NaLiSnMoO6 (R3)

NaLiSnMoO6 was derived from Li2TiMoO6 (R3; itself made from LiNbO3 by substitution) by replacing 50% of the Li by Na in an ordered pattern, then replacing Ti by Sn.

How was it computed?
VASP relaxed the cell in PBEsol, with PBE PAW potentials (Li_sv, O, Na_pv, Mo_sv, Sn_d), a 520 eV cutoff, Gaussian smearing of 0.02 eV. That geometry also served for mBJ (VASP).

Computing times, on virtual CPUs of a shared server
Method | k-points | One run
PBEsol (VASP) | 6×6×6 | 2.7 min on 1 CPU
mBJ (VASP) | 6×6×6 | 4.6 min on 2 CPUs
One run is the wall time to compute the 10-atom cell from scratch, at fixed geometry with those k-points, plus any analysis of its bands, orbitals and charges, which differs between methods.

What does the calculation predict?
Property | PBEsol | mBJ
Band gap (eV) | 2.29 | 2.94
Formation energy (eV/atom) | −1.941 | n/a
Volume per atom (Å³) | 11.15 | n/a
Highest TO phonon at Γ (cm⁻¹) | 850 | n/a

In PBEsol the gap is indirect; the valence edge is mainly O p; the conduction edge is mainly Mo d and O p. The machine-learned potential PET-MAD-S 1.6+D3(BJ) has no result, as it relaxes the crystal to another structure.

What is known of its stability?
At 0 K, PBEsol finds it unstable, with imaginary vibration at the zone centre (down to 31i cm⁻¹).

Where are the atoms?
The crystal is trigonal (R3). Its primitive cell in extended XYZ format, in Å:
10
Lattice="2.6797 1.5471 4.4845 -2.6797 1.5471 4.4845 0 -3.0942 4.4845" pbc="T T T"
Na 0 0 10.154
Li 0 0 3.045
O -1.101 -1.328 7.998
O -0.6 1.617 7.998
O 1.7 -0.289 7.998
O 0.452 -1.639 5.721
O 1.193 1.211 5.721
O -1.645 0.428 5.721
Sn 0 0 6.849
Mo 0 0 0.094

Na has 3 O at 2.23 Å; Li has 6 O at 2.13 to 2.36 Å; Sn has 6 O at 2.04 to 2.07 Å.